Relaxed structures: Na2AgBi3ZrS8

In Na2AgBi3ZrS8, every Ag atom was replaced by Li, Cu or Au. Each began in the structure of Na2AgBi3ZrS8, and the atoms and the lattice relaxed within its symmetry.

Na2AgBi3ZrS8 (C2/m), relaxed in PBEsol (GPAW):
{"group": "C2/m", "cell": {"a": 13.624, "b": 7.93, "c": 7.971, "beta": 125.09}, "sites": [["Ag", "2c", 0, 0, 0.5], ["Bi", "2b", 0, 0.5, 0], ["Bi", "4e", 0.25, 0.25, 0], ["Na", "4f", 0.25, 0.25, 0.5], ["S", "4i", 0.2306, 0, 0.225], ["S", "4i", 0.2438, 0, 0.7466], ["S", "8j", 0.0018, 0.2296, 0.7715], ["Zr", "2a", 0, 0, 0]]}

Na2AgBi3ZrS8 (C2/m), relaxed in r2SCAN (VASP):
{"group": "C2/m", "cell": {"a": 13.755, "b": 7.992, "c": 8.049, "beta": 125.01}, "sites": [["Ag", "2c", 0, 0, 0.5], ["Bi", "2b", 0, 0.5, 0], ["Bi", "4e", 0.25, 0.25, 0], ["Na", "4f", 0.25, 0.25, 0.5], ["S", "4i", 0.2302, 0, 0.2246], ["S", "4i", 0.2469, 0, 0.7503], ["S", "8j", 0.002, 0.2306, 0.7732], ["Zr", "2a", 0, 0, 0]]}

Na2LiBi3ZrS8 (C2/m), relaxed in PBEsol (GPAW):
{"group": "C2/m", "cell": {"a": 13.64, "b": 7.911, "c": 7.97, "beta": 124.77}, "sites": [["Bi", "2b", 0, 0.5, 0], ["Bi", "4e", 0.25, 0.25, 0], ["Li", "2c", 0, 0, 0.5], ["Na", "4f", 0.25, 0.25, 0.5], ["S", "4i", 0.2296, 0, 0.2243], ["S", "4i", 0.2471, 0, 0.7498], ["S", "8j", 0.0025, 0.2297, 0.7725], ["Zr", "2a", 0, 0, 0]]}

Na2LiBi3ZrS8 (C2/m), relaxed in r2SCAN (VASP):
{"group": "C2/m", "cell": {"a": 13.747, "b": 7.971, "c": 8.012, "beta": 124.87}, "sites": [["Bi", "2b", 0, 0.5, 0], ["Bi", "4e", 0.25, 0.25, 0], ["Li", "2c", 0, 0, 0.5], ["Na", "4f", 0.25, 0.25, 0.5], ["S", "4i", 0.2299, 0, 0.2253], ["S", "4i", 0.2477, 0, 0.7504], ["S", "8j", 0.0022, 0.23, 0.7718], ["Zr", "2a", 0, 0, 0]]}

Na2CuBi3ZrS8 (C2/m), unstable to distortion according to a learned potential, relaxed in PBEsol (GPAW):
{"group": "C2/m", "cell": {"a": 13.368, "b": 7.906, "c": 7.885, "beta": 125.35}, "sites": [["Bi", "2b", 0, 0.5, 0], ["Bi", "4f", 0.25, 0.25, 0.5], ["Cu", "2c", 0, 0, 0.5], ["Na", "4e", 0.25, 0.25, 0], ["S", "4i", 0.2252, 0, 0.7239], ["S", "4i", 0.2352, 0, 0.2389], ["S", "8j", 0.0006, 0.228, 0.7657], ["Zr", "2a", 0, 0, 0]]}

Na2CuBi3ZrS8 (C2/m), unstable to distortion according to a learned potential, relaxed in r2SCAN (VASP):
{"group": "C2/m", "cell": {"a": 13.497, "b": 7.975, "c": 7.972, "beta": 125.53}, "sites": [["Bi", "2b", 0, 0.5, 0], ["Bi", "4f", 0.25, 0.25, 0.5], ["Cu", "2c", 0, 0, 0.5], ["Na", "4e", 0.25, 0.25, 0], ["S", "4i", 0.2287, 0, 0.7264], ["S", "4i", 0.2353, 0, 0.2392], ["S", "8j", 0.0009, 0.2292, 0.7682], ["Zr", "2a", 0, 0, 0]]}

Na2AuBi3ZrS8 (C2/m), relaxed in PBEsol (GPAW):
{"group": "C2/m", "cell": {"a": 13.616, "b": 7.913, "c": 8.198, "beta": 126.71}, "sites": [["Au", "2c", 0, 0, 0.5], ["Bi", "2b", 0, 0.5, 0], ["Bi", "4e", 0.25, 0.25, 0], ["Na", "4f", 0.25, 0.25, 0.5], ["S", "4i", 0.2302, 0, 0.7365], ["S", "4i", 0.2355, 0, 0.2254], ["S", "8j", 0.0007, 0.2315, 0.223], ["Zr", "2a", 0, 0, 0]]}

Na2AuBi3ZrS8 (C2/m), relaxed in r2SCAN (VASP):
{"group": "C2/m", "cell": {"a": 13.749, "b": 7.977, "c": 8.467, "beta": 127.76}, "sites": [["Au", "2c", 0, 0, 0.5], ["Bi", "2b", 0, 0.5, 0], ["Bi", "4e", 0.25, 0.25, 0], ["Na", "4f", 0.25, 0.25, 0.5], ["S", "4i", 0.2268, 0, 0.7372], ["S", "4i", 0.2383, 0, 0.2243], ["S", "8j", 0.0024, 0.2343, 0.2163], ["Zr", "2a", 0, 0, 0]]}

Na2AuBi3ZrS8 (C2/m), held on the lattice of Na2AgBi3ZrS8, relaxed in HSE06 (VASP):
{"group": "C2/m", "cell": {"a": 13.721, "b": 7.967, "c": 8.104, "beta": 124.67}, "sites": [["Au", "2c", 0, 0, 0.5], ["Bi", "2b", 0, 0.5, 0], ["Bi", "4e", 0.25, 0.25, 0], ["Na", "4f", 0.25, 0.25, 0.5], ["S", "4i", 0.2286, 0, 0.2203], ["S", "4i", 0.2437, 0, 0.7497], ["S", "8j", 0.0033, 0.2312, 0.7774], ["Zr", "2a", 0, 0, 0]]}

Na2AuBi3ZrS8 (C2/m), held on the lattice of Na2AgBi3ZrS8, relaxed in PBEsol (GPAW):
{"group": "C2/m", "cell": {"a": 13.624, "b": 7.93, "c": 7.971, "beta": 125.09}, "sites": [["Au", "2c", 0, 0, 0.5], ["Bi", "2b", 0, 0.5, 0], ["Bi", "4e", 0.25, 0.25, 0], ["Na", "4f", 0.25, 0.25, 0.5], ["S", "4i", 0.2306, 0, 0.225], ["S", "4i", 0.2376, 0, 0.7401], ["S", "8j", 0.002, 0.2297, 0.7712], ["Zr", "2a", 0, 0, 0]]}

Na2AuBi3ZrS8 (C2/m), held on the lattice of Na2AgBi3ZrS8, relaxed in r2SCAN (VASP):
{"group": "C2/m", "cell": {"a": 13.755, "b": 7.992, "c": 8.048, "beta": 124.99}, "sites": [["Au", "2c", 0, 0, 0.5], ["Bi", "2b", 0, 0.5, 0], ["Bi", "4e", 0.25, 0.25, 0], ["Na", "4f", 0.25, 0.25, 0.5], ["S", "4i", 0.2301, 0, 0.2246], ["S", "4i", 0.2404, 0, 0.7435], ["S", "8j", 0.0022, 0.2311, 0.7734], ["Zr", "2a", 0, 0, 0]]}
